Relaxed structures: HfS2

Sheets with different numbers of (0001) layers were taken from layered HfS2, stacked as in the bulk. Each sheet stands free in vacuum, and its atoms and in-plane lattice relaxed.

A sheet of HfS2 (P-3m1), 1 layer, relaxed in PBE+D3(BJ) (VASP):
3
Lattice="3.6103 0 0 -1.8051 3.1266 0 0 0 15.9163" pbc="T T F"
S 1.805 1.042 6.505
Hf 0 0 7.958
S 0 2.084 9.412

A sheet of HfS2 (P-3m1), 2 layers, relaxed in PBE+D3(BJ) (VASP):
6
Lattice="3.6045 0 0 -1.8023 3.1216 0 0 0 21.6627" pbc="T T F"
S 1.802 1.041 6.482
Hf 0 0 7.938
S 0 2.081 9.391
S 1.802 1.041 12.272
Hf 0 0 13.725
S 0 2.081 15.18

A sheet of HfS2 (P-3m1), 3 layers, relaxed in PBE+D3(BJ) (VASP):
9
Lattice="3.6019 0 0 -1.8009 3.1193 0 0 0 27.4091" pbc="T T F"
S 1.801 1.04 6.476
Hf 0 0 7.933
S 0 2.08 9.386
S 1.801 1.04 12.252
Hf 0 0 13.705
S 0 2.08 15.157
S 1.801 1.04 18.023
Hf 0 0 19.476
S 0 2.08 20.933

A sheet of HfS2 (P-3m1), 5 layers, relaxed in PBE+D3(BJ) (VASP):
15
Lattice="3.6002 0 0 -1.8001 3.1179 0 0 0 38.9019" pbc="T T F"
S 1.8 1.039 6.484
Hf 0 0 7.942
S 0 2.079 9.396
S 1.8 1.039 12.255
Hf 0 0 13.708
S 0 2.079 15.16
S 1.8 1.039 17.998
Hf 0 0 19.451
S 0 2.079 20.904
S 1.8 1.039 23.741
Hf 0 0 25.194
S 0 2.079 26.647
S 1.8 1.039 29.506
Hf 0 0 30.96
S 0 2.079 32.418
